Tetragonal CsCuF3 from first principles

The starting structure is a calculated one, made by putting other elements into a structure from the Materials Project or the Crystallography Open Database and relaxing it with the learned potential PET-OMat.

We optimised the atoms and lattice with plane-wave r2SCAN in our DFT code, keeping the symmetry. For comparison we relaxed it with PBEsol (our DFT code) and the machine-learned potential PET-MAD-S 1.6.

Computing times, on virtual CPUs of a shared AMD EPYC server
Method | k-points | One run
r2SCAN (our DFT code) | 7×7×7 | 53 s on 1 CPU
r2SCAN (VASP) | 7×7×7 | not given
PBEsol (our DFT code) | 7×7×7 | 25 s on 1 CPU
r2SCAN+SOC (our DFT code) | 7×7×7 | 55 s on 2 CPUs
HSE06 (our DFT code) | 7×7×7 | 64 s on 8 CPUs
PET-MAD-S 1.6 | n/a | under 1 s on 1 CPU
PBEsol+DMFT (w2dynamics) | 8×8×8 | not given
One run is the wall time to compute the 10-atom cell from scratch, at fixed geometry with those k-points, plus any analysis of its bands, orbitals and charges, which differs between methods. DMFT's k-points and times are for primitive cells, which can have fewer atoms, and one run covers its bands and all the iterations of its loop.

The density of states is a broadened average over interpolated bands, and can be 20% or more from the value at the Fermi level itself.

The crystal is tetragonal (I4/mcm). Its primitive cell in fractional coordinates:
a, b, c = 6.026, 6.026, 6.026 Å; α, β, γ = 115.04°, 115.04°, 98.83°
F 0.25 0.75 0.5
F 0.75 0.25 0.5
F 0.201 0.701 0.9019
F 0.799 0.299 0.0981
F 0.701 0.799 0.5
F 0.299 0.201 0.5
Cu 0 0.5 0.5
Cu 0.5 0 0.5
Cs 0.75 0.75 0
Cs 0.25 0.25 0

At 0 K, PBEsol finds no imaginary vibration at the zone centre.

Property | r2SCAN | PBEsol | PET-MAD-S 1.6
Formation energy (eV/atom) | −2.292 | −2.056 | −2.312
Volume per atom (Å³) | 16.42 | 16.27 | 16.29
Bulk modulus (GPa) | n/a | 33 | 40
Density of states at E_F (states/eV per atom) | 0.20 | 0.19 | n/a
Shear modulus (GPa) | n/a | 17 | 21
Debye temperature from elasticity (K) | n/a | 238 | 263
Highest phonon at Γ (cm⁻¹) | n/a | 531 | 535

It has no band gap in r2SCAN, and the states at the Fermi level are mainly Cu d and F p. Dynamical mean-field theory (PBEsol+DMFT in w2dynamics; U = 9.4 eV and J = 0.98 eV on Cu d; a static U of 12 eV on F p) describes the paramagnet at 600 K. Such results depend on U and J. The paramagnet is an insulator, but the Monte Carlo doesn't settle the size of its gap. It has unscreened d moments of up to 1.0 μB.